Relaxed structures: Hg4ZnSe2Te3

Biaxial strain was applied to Hg4ZnSe2Te3 in the (11-20) plane. Positive strain is tensile. Indices refer to the conventional cell of the ordered crystal (R3m). The atoms and the rest of the lattice relaxed, so that the only stress is the imposed one.

Hg4ZnSe2Te3 (R3m), relaxed in LC-ωPBE+SOC (our DFT code):
{"group": "R3m", "cell": {"a": 4.37, "c": 53.689}, "sites": [["Hg", "3a", 0, 0, 0.2021], ["Hg", "3a", 0, 0, 0.4011], ["Hg", "3a", 0, 0, 0.8049], ["Hg", "3a", 0, 0, 0.9971], ["Se", "3a", 0, 0, 0.251], ["Se", "3a", 0, 0, 0.8535], ["Te", "3a", 0, 0, 0.0482], ["Te", "3a", 0, 0, 0.4523], ["Te", "3a", 0, 0, 0.6442], ["Zn", "3a", 0, 0, 0.5957]]}

Hg4ZnSe2Te3 (R3m), relaxed in rev-vdW-DF2 (CP2K):
{"group": "R3m", "cell": {"a": 4.524, "c": 55.773}, "sites": [["Hg", "3a", 0, 0, 0.2027], ["Hg", "3a", 0, 0, 0.4011], ["Hg", "3a", 0, 0, 0.8057], ["Hg", "3a", 0, 0, 0.9965], ["Se", "3a", 0, 0, 0.2516], ["Se", "3a", 0, 0, 0.8539], ["Te", "3a", 0, 0, 0.0475], ["Te", "3a", 0, 0, 0.4521], ["Te", "3a", 0, 0, 0.6434], ["Zn", "3a", 0, 0, 0.5955]]}

Hg4ZnSe2Te3 (R3m), -1% biaxial strain in the (11-20) plane, relaxed in r2SCAN (our DFT code):
{"group": "Cm", "cell": {"a": 7.659, "b": 4.514, "c": 18.333, "beta": 98.01}, "sites": [["Hg", "2a", 0.0008, 0, 0.9897], ["Hg", "2a", 0.2034, 0, 0.6068], ["Hg", "2a", 0.3073, 0.5, 0.4161], ["Hg", "2a", 0.403, 0, 0.2033], ["Se", "2a", 0.2496, 0, 0.7544], ["Se", "2a", 0.3521, 0.5, 0.5619], ["Te", "2a", 0.0464, 0, 0.1436], ["Te", "2a", 0.1442, 0.5, 0.9309], ["Te", "2a", 0.4506, 0, 0.3572], ["Zn", "2a", 0.0927, 0.5, 0.7859]]}

Hg4ZnSe2Te3 (R3m), -1% biaxial strain in the (11-20) plane, relaxed in PBEsol (our DFT code):
{"group": "Cm", "cell": {"a": 7.597, "b": 4.478, "c": 18.16, "beta": 98.02}, "sites": [["Hg", "2a", 0.0001, 0, 0.9895], ["Hg", "2a", 0.2036, 0, 0.6071], ["Hg", "2a", 0.3072, 0.5, 0.4162], ["Hg", "2a", 0.4032, 0, 0.2032], ["Se", "2a", 0.2499, 0, 0.7552], ["Se", "2a", 0.3522, 0.5, 0.562], ["Te", "2a", 0.0465, 0, 0.1436], ["Te", "2a", 0.1437, 0.5, 0.9309], ["Te", "2a", 0.4504, 0, 0.3571], ["Zn", "2a", 0.0931, 0.5, 0.7852]]}

Hg4ZnSe2Te3 (R3m), -1% biaxial strain in the (11-20) plane, relaxed in GAM (VASP):
{"group": "Cm", "cell": {"a": 7.949, "b": 4.681, "c": 18.928, "beta": 98.05}, "sites": [["Hg", "2a", 0.2033, 0, 0.6071], ["Hg", "2a", 0.3063, 0.5, 0.4146], ["Hg", "2a", 0.4022, 0, 0.2024], ["Hg", "2a", 0.4998, 0.5, 0.9895], ["Se", "2a", 0.2512, 0, 0.7542], ["Se", "2a", 0.3529, 0.5, 0.5606], ["Te", "2a", 0.0469, 0, 0.144], ["Te", "2a", 0.1444, 0.5, 0.9322], ["Te", "2a", 0.4508, 0, 0.3568], ["Zn", "2a", 0.0922, 0.5, 0.7884]]}

Hg4ZnSe2Te3 (R3m), -1% biaxial strain in the (11-20) plane, relaxed in LC-ωPBE+SOC (our DFT code):
{"group": "Cm", "cell": {"a": 7.495, "b": 4.41, "c": 17.891, "beta": 98.03}, "sites": [["Hg", "2a", 0.0008, 0, 0.9907], ["Hg", "2a", 0.2024, 0, 0.6059], ["Hg", "2a", 0.3071, 0.5, 0.4145], ["Hg", "2a", 0.4034, 0, 0.2029], ["Se", "2a", 0.2488, 0, 0.7536], ["Se", "2a", 0.3516, 0.5, 0.5613], ["Te", "2a", 0.0474, 0, 0.1448], ["Te", "2a", 0.1445, 0.5, 0.9327], ["Te", "2a", 0.4513, 0, 0.3573], ["Zn", "2a", 0.0929, 0.5, 0.7864]]}

Hg4ZnSe2Te3 (R3m), -1% biaxial strain in the (11-20) plane, relaxed in rev-vdW-DF2 (CP2K):
{"group": "Cm", "cell": {"a": 7.757, "b": 4.575, "c": 18.589, "beta": 98.0}, "sites": [["Hg", "2a", 0.0007, 0, 0.989], ["Hg", "2a", 0.2038, 0, 0.6076], ["Hg", "2a", 0.3072, 0.5, 0.4166], ["Hg", "2a", 0.4033, 0, 0.2028], ["Se", "2a", 0.2495, 0, 0.7554], ["Se", "2a", 0.3523, 0.5, 0.5621], ["Te", "2a", 0.0465, 0, 0.1429], ["Te", "2a", 0.1442, 0.5, 0.9306], ["Te", "2a", 0.4502, 0, 0.3567], ["Zn", "2a", 0.0924, 0.5, 0.7863]]}

Hg4ZnSe2Te3 (R3m), -2% biaxial strain in the (11-20) plane, relaxed in r2SCAN (our DFT code):
{"group": "Cm", "cell": {"a": 7.582, "b": 4.562, "c": 18.148, "beta": 98.01}, "sites": [["Hg", "2a", 0.0066, 0, 0.9891], ["Hg", "2a", 0.204, 0, 0.6064], ["Hg", "2a", 0.3086, 0.5, 0.4159], ["Hg", "2a", 0.4048, 0, 0.2029], ["Se", "2a", 0.247, 0, 0.755], ["Se", "2a", 0.3498, 0.5, 0.5626], ["Te", "2a", 0.0449, 0, 0.144], ["Te", "2a", 0.1461, 0.5, 0.9311], ["Te", "2a", 0.4486, 0, 0.3578], ["Zn", "2a", 0.0895, 0.5, 0.7853]]}

Hg4ZnSe2Te3 (R3m), -2% biaxial strain in the (11-20) plane, relaxed in PBEsol (our DFT code):
{"group": "Cm", "cell": {"a": 7.521, "b": 4.524, "c": 17.976, "beta": 98.02}, "sites": [["Hg", "2a", 0.005, 0, 0.9888], ["Hg", "2a", 0.2045, 0, 0.6068], ["Hg", "2a", 0.3085, 0.5, 0.416], ["Hg", "2a", 0.4052, 0, 0.2027], ["Se", "2a", 0.2473, 0, 0.756], ["Se", "2a", 0.3502, 0.5, 0.5628], ["Te", "2a", 0.0452, 0, 0.1439], ["Te", "2a", 0.145, 0.5, 0.931], ["Te", "2a", 0.4484, 0, 0.3577], ["Zn", "2a", 0.0906, 0.5, 0.7844]]}

Hg4ZnSe2Te3 (R3m), -2% biaxial strain in the (11-20) plane, relaxed in GAM (VASP):
{"group": "Cm", "cell": {"a": 7.869, "b": 4.726, "c": 18.736, "beta": 98.05}, "sites": [["Hg", "2a", 0.003, 0, 0.9891], ["Hg", "2a", 0.204, 0, 0.6067], ["Hg", "2a", 0.3079, 0.5, 0.4143], ["Hg", "2a", 0.4043, 0, 0.202], ["Se", "2a", 0.2499, 0, 0.7546], ["Se", "2a", 0.3522, 0.5, 0.5612], ["Te", "2a", 0.0464, 0, 0.1443], ["Te", "2a", 0.1448, 0.5, 0.9325], ["Te", "2a", 0.45, 0, 0.3572], ["Zn", "2a", 0.0874, 0.5, 0.788]]}

Hg4ZnSe2Te3 (R3m), -2% biaxial strain in the (11-20) plane, relaxed in LC-ωPBE+SOC (our DFT code):
{"group": "Cm", "cell": {"a": 7.419, "b": 4.454, "c": 17.71, "beta": 98.03}, "sites": [["Hg", "2a", 0.0052, 0, 0.99], ["Hg", "2a", 0.2025, 0, 0.6055], ["Hg", "2a", 0.3093, 0.5, 0.4142], ["Hg", "2a", 0.4058, 0, 0.2025], ["Se", "2a", 0.2462, 0, 0.7542], ["Se", "2a", 0.3489, 0.5, 0.562], ["Te", "2a", 0.0464, 0, 0.1451], ["Te", "2a", 0.1453, 0.5, 0.9329], ["Te", "2a", 0.4501, 0, 0.3578], ["Zn", "2a", 0.0903, 0.5, 0.7859]]}

Hg4ZnSe2Te3 (R3m), -3% biaxial strain in the (11-20) plane, relaxed in r2SCAN (our DFT code):
{"group": "Cm", "cell": {"a": 7.505, "b": 4.61, "c": 17.963, "beta": 98.01}, "sites": [["Hg", "2a", 0.014, 0, 0.9884], ["Hg", "2a", 0.2045, 0, 0.6059], ["Hg", "2a", 0.3097, 0.5, 0.4155], ["Hg", "2a", 0.4063, 0, 0.2024], ["Se", "2a", 0.2439, 0, 0.7556], ["Se", "2a", 0.3471, 0.5, 0.5634], ["Te", "2a", 0.0428, 0, 0.1443], ["Te", "2a", 0.1492, 0.5, 0.9314], ["Te", "2a", 0.446, 0, 0.3583], ["Zn", "2a", 0.0866, 0.5, 0.7847]]}

Hg4ZnSe2Te3 (R3m), -3% biaxial strain in the (11-20) plane, relaxed in PBEsol (our DFT code):
{"group": "Cm", "cell": {"a": 7.444, "b": 4.571, "c": 17.793, "beta": 98.02}, "sites": [["Hg", "2a", 0.0123, 0, 0.9881], ["Hg", "2a", 0.2045, 0, 0.6064], ["Hg", "2a", 0.3096, 0.5, 0.4158], ["Hg", "2a", 0.4069, 0, 0.2023], ["Se", "2a", 0.244, 0, 0.7567], ["Se", "2a", 0.3472, 0.5, 0.5636], ["Te", "2a", 0.0434, 0, 0.1442], ["Te", "2a", 0.1482, 0.5, 0.9311], ["Te", "2a", 0.446, 0, 0.3583], ["Zn", "2a", 0.0878, 0.5, 0.7836]]}

Hg4ZnSe2Te3 (R3m), -3% biaxial strain in the (11-20) plane, relaxed in GAM (VASP):
{"group": "Cm", "cell": {"a": 7.788, "b": 4.771, "c": 18.545, "beta": 98.05}, "sites": [["Hg", "2a", 0.0073, 0, 0.9887], ["Hg", "2a", 0.2033, 0, 0.6063], ["Hg", "2a", 0.3086, 0.5, 0.414], ["Hg", "2a", 0.4059, 0, 0.2018], ["Se", "2a", 0.2492, 0, 0.755], ["Se", "2a", 0.3499, 0.5, 0.5617], ["Te", "2a", 0.0454, 0, 0.1448], ["Te", "2a", 0.1462, 0.5, 0.9326], ["Te", "2a", 0.4481, 0, 0.3578], ["Zn", "2a", 0.0861, 0.5, 0.7874]]}

Hg4ZnSe2Te3 (R3m), -3% biaxial strain in the (11-20) plane, relaxed in LC-ωPBE+SOC (our DFT code):
{"group": "Cm", "cell": {"a": 7.344, "b": 4.499, "c": 17.529, "beta": 98.03}, "sites": [["Hg", "2a", 0.011, 0, 0.9894], ["Hg", "2a", 0.2022, 0, 0.6051], ["Hg", "2a", 0.3115, 0.5, 0.4139], ["Hg", "2a", 0.4081, 0, 0.202], ["Se", "2a", 0.2431, 0, 0.7548], ["Se", "2a", 0.3457, 0.5, 0.5627], ["Te", "2a", 0.0451, 0, 0.1455], ["Te", "2a", 0.1472, 0.5, 0.933], ["Te", "2a", 0.4485, 0, 0.3584], ["Zn", "2a", 0.0876, 0.5, 0.7853]]}

Hg4ZnSe2Te3 (R3m), -3% biaxial strain in the (11-20) plane, other dimensions held, relaxed in r2SCAN (our DFT code):
{"group": "Cm", "cell": {"a": 7.505, "b": 4.467, "c": 17.963, "beta": 98.01}, "sites": [["Hg", "2a", 0.0048, 0, 0.989], ["Hg", "2a", 0.2037, 0, 0.607], ["Hg", "2a", 0.3079, 0.5, 0.4169], ["Hg", "2a", 0.4051, 0, 0.2034], ["Se", "2a", 0.247, 0, 0.7556], ["Se", "2a", 0.3504, 0.5, 0.5634], ["Te", "2a", 0.0459, 0, 0.1433], ["Te", "2a", 0.1456, 0.5, 0.9299], ["Te", "2a", 0.449, 0, 0.3577], ["Zn", "2a", 0.0906, 0.5, 0.7838]]}

Hg4ZnSe2Te3 (R3m), -3% biaxial strain in the (11-20) plane, other dimensions held, relaxed in PBEsol (our DFT code):
{"group": "Cm", "cell": {"a": 7.444, "b": 4.431, "c": 17.793, "beta": 98.02}, "sites": [["Hg", "2a", 0.0033, 0, 0.9886], ["Hg", "2a", 0.2039, 0, 0.6074], ["Hg", "2a", 0.3081, 0.5, 0.4171], ["Hg", "2a", 0.4054, 0, 0.2032], ["Se", "2a", 0.2479, 0, 0.7568], ["Se", "2a", 0.3506, 0.5, 0.5637], ["Te", "2a", 0.0461, 0, 0.1432], ["Te", "2a", 0.1443, 0.5, 0.9296], ["Te", "2a", 0.4489, 0, 0.3576], ["Zn", "2a", 0.0915, 0.5, 0.7827]]}

Hg4ZnSe2Te3 (R3m), -3% biaxial strain in the (11-20) plane, other dimensions held, relaxed in GAM (VASP):
{"group": "Cm", "cell": {"a": 7.788, "b": 4.636, "c": 18.545, "beta": 98.05}, "sites": [["Hg", "2a", 0.0025, 0, 0.9891], ["Hg", "2a", 0.2033, 0, 0.6069], ["Hg", "2a", 0.3068, 0.5, 0.4149], ["Hg", "2a", 0.404, 0, 0.2025], ["Se", "2a", 0.2496, 0, 0.755], ["Se", "2a", 0.3513, 0.5, 0.5617], ["Te", "2a", 0.0465, 0, 0.1441], ["Te", "2a", 0.145, 0.5, 0.9316], ["Te", "2a", 0.4496, 0, 0.3574], ["Zn", "2a", 0.0912, 0.5, 0.7866]]}

Hg4ZnSe2Te3 (R3m), -3% biaxial strain in the (11-20) plane, other dimensions held, relaxed in rev-vdW-DF2 (CP2K):
{"group": "Cm", "cell": {"a": 7.6, "b": 4.524, "c": 18.213, "beta": 98.0}, "sites": [["Hg", "2a", 0.0095, 0, 0.9882], ["Hg", "2a", 0.205, 0, 0.608], ["Hg", "2a", 0.3093, 0.5, 0.4178], ["Hg", "2a", 0.4029, 0, 0.2031], ["Se", "2a", 0.2429, 0, 0.7567], ["Se", "2a", 0.3514, 0.5, 0.5639], ["Te", "2a", 0.044, 0, 0.1426], ["Te", "2a", 0.1496, 0.5, 0.9289], ["Te", "2a", 0.45, 0, 0.3575], ["Zn", "2a", 0.0854, 0.5, 0.7833]]}
